Relaxed structures: CoSi

In CoSi, every Co atom was replaced by Ru or Pd. Each began in the structure of CoSi, and the atoms and the lattice relaxed within its symmetry.

PdSi (P213), held on the lattice of CoSi, relaxed in PBE (VASP):
{"group": "P2_13", "cell": {"a": 4.43}, "sites": [["Pd", "4a", 0.0943, 0.9057, 0.4057], ["Si", "4a", 0.0977, 0.4023, 0.5977]]}
